Crystal record: InAl3TeSe3 (Cm)

This crystal was modelled from InGa3TeSe3 (Cm; itself made from GaSe by substitution) by replacing Ga by Al.

Method
Structure relaxed by r2SCAN+D3(BJ) in our DFT code. Relaxed separately: the hybrid HSE06+D3(BJ) (our DFT code) and rVV10 (our DFT code).

Computing times, on virtual CPUs of a shared AMD EPYC server
Method | k-points | One run
r2SCAN+D3(BJ) (our DFT code) | 7×4×7 | 1.9 min on 1 CPU
rVV10 (our DFT code) | 7×4×7 | 75 s on 1 CPU
r2SCAN+rVV10 (VASP) | 7×4×7 | not given
rMGGAC (VASP) | 7×4×7 | not given
DD-r2SCANH (our DFT code) | 4×2×4 | 59 s on 2 CPUs
HSE06+D3(BJ) (our DFT code) | 4×3×4 | 56 s on 2 CPUs
One run is the wall time to compute the 8-atom cell from scratch, at fixed geometry with those k-points, plus any analysis of its bands, orbitals and charges, which differs between methods. One run of DD-r2SCANH (our DFT code) leaves out the run for its permittivity. Semilocal runs correct the energies, forces and stresses of HSE06+D3(BJ) (our DFT code) for a coarse k-mesh, and a single run's time leaves them out.

Spin-orbit coupling is left out of the properties listed below, though the crystal holds Te. HSE06+D3(BJ) (our DFT code): In tests on layered crystals, this functional made a layer's own lattice about 1% too small, and put the layers about 3% too close. The HSE06+D3(BJ) k-mesh is coarse, which can put its gap about 0.05 eV off.

Structure
The crystal is monoclinic (Cm). Its primitive cell in POSCAR format:
InAl3TeSe3
1.0
0 3.8748 0
-0.8469 0 6.6542
8.602 -1.9374 -0.066
Al Se In Te
3 3 1 1
Direct
0.9261 0.9732 0.8523
0.4121 0.4693 0.8241
0.0787 0.0282 0.1574
0.8539 0.621 0.7078
0.3585 0.112 0.7169
0.6404 0.2064 0.2808
0.5661 0.5266 0.1322
0.1622 0.7294 0.3244

Properties
Band gap (eV): r2SCAN+D3(BJ) gives 1.40, HSE06+D3(BJ) gives 1.52, rVV10 gives 0.89
Formation energy (eV/atom): r2SCAN+D3(BJ) gives −0.671, HSE06+D3(BJ) gives −0.623, rVV10 gives −0.564
Volume per atom (Å³): r2SCAN+D3(BJ) gives 27.70, HSE06+D3(BJ) gives 26.26, rVV10 gives 28.54
Bulk modulus (GPa): HSE06+D3(BJ) gives 33, rVV10 gives 28

In r2SCAN+D3(BJ) the gap is nearly direct; the valence edge is mainly Te p. The hybrid DD-r2SCANH in our DFT code disagrees on the band gap, giving 2.12 eV.

Stability
At 0 K, r2SCAN+D3(BJ) finds no imaginary vibration at the zone centre.